Relaxed structures: VAl3

Biaxial strain was applied to VAl3 in the (110) plane. Positive strain is tensile. The atoms and the rest of the lattice relaxed, so that the only stress is the imposed one.

VAl3 (I4/mmm), -0.5% biaxial strain in the (110) plane, relaxed in r2SCAN (our DFT code):
{"group": "Fmmm", "cell": {"a": 5.269, "b": 5.301, "c": 8.2}, "sites": [["Al", "4b", 0, 0, 0.5], ["Al", "8f", 0.25, 0.25, 0.25], ["V", "4a", 0, 0, 0]]}

VAl3 (I4/mmm), -0.5% biaxial strain in the (110) plane, relaxed in PBEsol (our DFT code):
{"group": "Fmmm", "cell": {"a": 5.26, "b": 5.293, "c": 8.205}, "sites": [["Al", "4b", 0, 0, 0.5], ["Al", "8f", 0.25, 0.25, 0.25], ["V", "4a", 0, 0, 0]]}

VAl3 (I4/mmm), -0.5% biaxial strain in the (110) plane, relaxed in AM05 (VASP):
{"group": "Fmmm", "cell": {"a": 5.26, "b": 5.293, "c": 8.202}, "sites": [["Al", "4b", 0, 0, 0.5], ["Al", "8f", 0.25, 0.25, 0.25], ["V", "4a", 0, 0, 0]]}

VAl3 (I4/mmm), -0.5% biaxial strain in the (110) plane, relaxed in r2SCAN-L (VASP):
{"group": "Fmmm", "cell": {"a": 5.253, "b": 5.287, "c": 8.178}, "sites": [["Al", "4b", 0, 0, 0.5], ["Al", "8f", 0.25, 0.25, 0.25], ["V", "4a", 0, 0, 0]]}

VAl3 (I4/mmm), -0.5% biaxial strain in the (110) plane, relaxed in HSE06 (our DFT code):
{"group": "Fmmm", "cell": {"a": 5.255, "b": 5.288, "c": 8.204}, "sites": [["Al", "4b", 0, 0, 0.5], ["Al", "8f", 0.25, 0.25, 0.25], ["V", "4a", 0, 0, 0]]}

VAl3 (I4/mmm), -0.5% biaxial strain in the (110) plane, relaxed in HISS (our DFT code):
{"group": "Fmmm", "cell": {"a": 5.233, "b": 5.266, "c": 8.168}, "sites": [["Al", "4b", 0, 0, 0.5], ["Al", "8f", 0.25, 0.25, 0.25], ["V", "4a", 0, 0, 0]]}

VAl3 (I4/mmm), -0.5% biaxial strain in the (110) plane, relaxed in LDA (CP2K):
{"group": "Fmmm", "cell": {"a": 5.193, "b": 5.225, "c": 8.109}, "sites": [["Al", "4b", 0, 0, 0.5], ["Al", "8f", 0.25, 0.25, 0.25], ["V", "4a", 0, 0, 0]]}

VAl3 (I4/mmm), +0.5% biaxial strain in the (110) plane, relaxed in r2SCAN (our DFT code):
{"group": "Fmmm", "cell": {"a": 5.289, "b": 5.322, "c": 8.282}, "sites": [["Al", "4b", 0, 0, 0.5], ["Al", "8f", 0.25, 0.25, 0.25], ["V", "4a", 0, 0, 0]]}

VAl3 (I4/mmm), +0.5% biaxial strain in the (110) plane, relaxed in PBEsol (our DFT code):
{"group": "Fmmm", "cell": {"a": 5.28, "b": 5.313, "c": 8.287}, "sites": [["Al", "4b", 0, 0, 0.5], ["Al", "8f", 0.25, 0.25, 0.25], ["V", "4a", 0, 0, 0]]}

VAl3 (I4/mmm), +0.5% biaxial strain in the (110) plane, relaxed in AM05 (VASP):
{"group": "Fmmm", "cell": {"a": 5.28, "b": 5.313, "c": 8.285}, "sites": [["Al", "4b", 0, 0, 0.5], ["Al", "8f", 0.25, 0.25, 0.25], ["V", "4a", 0, 0, 0]]}

VAl3 (I4/mmm), +0.5% biaxial strain in the (110) plane, relaxed in r2SCAN-L (VASP):
{"group": "Fmmm", "cell": {"a": 5.273, "b": 5.306, "c": 8.26}, "sites": [["Al", "4b", 0, 0, 0.5], ["Al", "8f", 0.25, 0.25, 0.25], ["V", "4a", 0, 0, 0]]}

VAl3 (I4/mmm), +0.5% biaxial strain in the (110) plane, relaxed in HSE06 (our DFT code):
{"group": "Fmmm", "cell": {"a": 5.275, "b": 5.308, "c": 8.286}, "sites": [["Al", "4b", 0, 0, 0.5], ["Al", "8f", 0.25, 0.25, 0.25], ["V", "4a", 0, 0, 0]]}

VAl3 (I4/mmm), +0.5% biaxial strain in the (110) plane, relaxed in HISS (our DFT code):
{"group": "Fmmm", "cell": {"a": 5.252, "b": 5.285, "c": 8.25}, "sites": [["Al", "4b", 0, 0, 0.5], ["Al", "8f", 0.25, 0.25, 0.25], ["V", "4a", 0, 0, 0]]}

VAl3 (I4/mmm), +0.5% biaxial strain in the (110) plane, relaxed in LDA (CP2K):
{"group": "Fmmm", "cell": {"a": 5.213, "b": 5.245, "c": 8.19}, "sites": [["Al", "4b", 0, 0, 0.5], ["Al", "8f", 0.25, 0.25, 0.25], ["V", "4a", 0, 0, 0]]}

VAl3 (I4/mmm), +1% biaxial strain in the (110) plane, relaxed in AM05 (VASP):
{"group": "Fmmm", "cell": {"a": 5.275, "b": 5.339, "c": 8.326}, "sites": [["Al", "4b", 0, 0, 0.5], ["Al", "8f", 0.25, 0.25, 0.25], ["V", "4a", 0, 0, 0]]}

VAl3 (I4/mmm), +1% biaxial strain in the (110) plane, relaxed in r2SCAN-L (VASP):
{"group": "Fmmm", "cell": {"a": 5.267, "b": 5.333, "c": 8.301}, "sites": [["Al", "4b", 0, 0, 0.5], ["Al", "8f", 0.25, 0.25, 0.25], ["V", "4a", 0, 0, 0]]}

VAl3 (I4/mmm), +1% biaxial strain in the (110) plane, relaxed in HISS (our DFT code):
{"group": "Fmmm", "cell": {"a": 5.246, "b": 5.312, "c": 8.291}, "sites": [["Al", "4b", 0, 0, 0.5], ["Al", "8f", 0.25, 0.25, 0.25], ["V", "4a", 0, 0, 0]]}

VAl3 (I4/mmm), +1% biaxial strain in the (110) plane, relaxed in LDA (CP2K):
{"group": "Fmmm", "cell": {"a": 5.207, "b": 5.271, "c": 8.231}, "sites": [["Al", "4b", 0, 0, 0.5], ["Al", "8f", 0.25, 0.25, 0.25], ["V", "4a", 0, 0, 0]]}

VAl3 (I4/mmm), +1% biaxial strain in the (110) plane, other dimensions held, relaxed in r2SCAN (our DFT code):
{"group": "Fmmm", "cell": {"a": 5.295, "b": 5.348, "c": 8.323}, "sites": [["Al", "4b", 0, 0, 0.5], ["Al", "8f", 0.25, 0.25, 0.25], ["V", "4a", 0, 0, 0]]}

VAl3 (I4/mmm), +1% biaxial strain in the (110) plane, other dimensions held, relaxed in PBEsol (our DFT code):
{"group": "Fmmm", "cell": {"a": 5.287, "b": 5.339, "c": 8.328}, "sites": [["Al", "4b", 0, 0, 0.5], ["Al", "8f", 0.25, 0.25, 0.25], ["V", "4a", 0, 0, 0]]}

VAl3 (I4/mmm), +1% biaxial strain in the (110) plane, other dimensions held, relaxed in AM05 (VASP):
{"group": "Fmmm", "cell": {"a": 5.286, "b": 5.339, "c": 8.326}, "sites": [["Al", "4b", 0, 0, 0.5], ["Al", "8f", 0.25, 0.25, 0.25], ["V", "4a", 0, 0, 0]]}

VAl3 (I4/mmm), +1% biaxial strain in the (110) plane, other dimensions held, relaxed in r2SCAN-L (VASP):
{"group": "Fmmm", "cell": {"a": 5.28, "b": 5.333, "c": 8.301}, "sites": [["Al", "4b", 0, 0, 0.5], ["Al", "8f", 0.25, 0.25, 0.25], ["V", "4a", 0, 0, 0]]}

VAl3 (I4/mmm), +1% biaxial strain in the (110) plane, other dimensions held, relaxed in HSE06 (our DFT code):
{"group": "Fmmm", "cell": {"a": 5.281, "b": 5.334, "c": 8.328}, "sites": [["Al", "4b", 0, 0, 0.5], ["Al", "8f", 0.25, 0.25, 0.25], ["V", "4a", 0, 0, 0]]}

VAl3 (I4/mmm), +1% biaxial strain in the (110) plane, other dimensions held, relaxed in HISS (our DFT code):
{"group": "Fmmm", "cell": {"a": 5.259, "b": 5.312, "c": 8.291}, "sites": [["Al", "4b", 0, 0, 0.5], ["Al", "8f", 0.25, 0.25, 0.25], ["V", "4a", 0, 0, 0]]}

VAl3 (I4/mmm), +1% biaxial strain in the (110) plane, other dimensions held, relaxed in LDA (CP2K):
{"group": "Fmmm", "cell": {"a": 5.219, "b": 5.271, "c": 8.231}, "sites": [["Al", "4b", 0, 0, 0.5], ["Al", "8f", 0.25, 0.25, 0.25], ["V", "4a", 0, 0, 0]]}
